Relaxed structures: SnZnS2

In SnZnS2, every Sn atom was replaced by Cd or Pb. Each began in the structure of SnZnS2, and the atoms and the lattice relaxed within its symmetry.

CdZnS2 (P-6m2), unstable to distortion according to a learned potential, relaxed in rev-vdW-DF2 (VASP):
{"group": "P-6m2", "cell": {"a": 4.033, "c": 14.803}, "sites": [["Cd", "2g", 0, 0, 0.1686], ["S", "2g", 0, 0, 0.3682], ["S", "2h", "1/3", "2/3", 0.1235], ["Zn", "2i", "2/3", "1/3", 0.3553]]}

PbZnS2 (P-6m2), unstable to distortion according to a learned potential, relaxed in rev-vdW-DF2 (VASP) (doubtful):
{"group": "P-6m2", "cell": {"a": 3.885, "c": 17.311}, "sites": [["Pb", "2g", 0, 0, 0.1183], ["S", "2g", 0, 0, 0.3832], ["S", "2h", "1/3", "2/3", 0.2037], ["Zn", "2i", "2/3", "1/3", 0.3774]]}

PbZnS2 (P-6m2), held on the lattice of SnZnS2, relaxed in rev-vdW-DF2 (VASP):
{"group": "P-6m2", "cell": {"a": 3.84, "c": 17.49}, "sites": [["Pb", "2g", 0, 0, 0.1189], ["S", "2g", 0, 0, 0.3855], ["S", "2h", "1/3", "2/3", 0.2049], ["Zn", "2i", "2/3", "1/3", 0.3759]]}
